Relaxed structures: Ga3AlP4

In Ga3AlP4, a fraction x of the Ga atoms was replaced by In. Every composition used one cell of 16 atoms with 6 of these sites, and the atoms and the lattice relaxed.

InGa2AlP4 (Aem2), relaxed in PBE (VASP):
{"group": "Aem2", "cell": {"a": 7.948, "b": 7.949, "c": 11.197}, "sites": [["Al", "4a", 0, 0, 0.0002], ["Ga", "4b", 0.5, 0, 0.4999], ["Ga", "4c", 0.2509, 0.25, 0.75], ["In", "4c", 0.2487, 0.25, 0.25], ["P", "4c", 0.0144, 0.25, 0.6189], ["P", "4c", 0.4879, 0.25, 0.62], ["P", "8d", 0.2493, 0.0133, 0.8805]]}
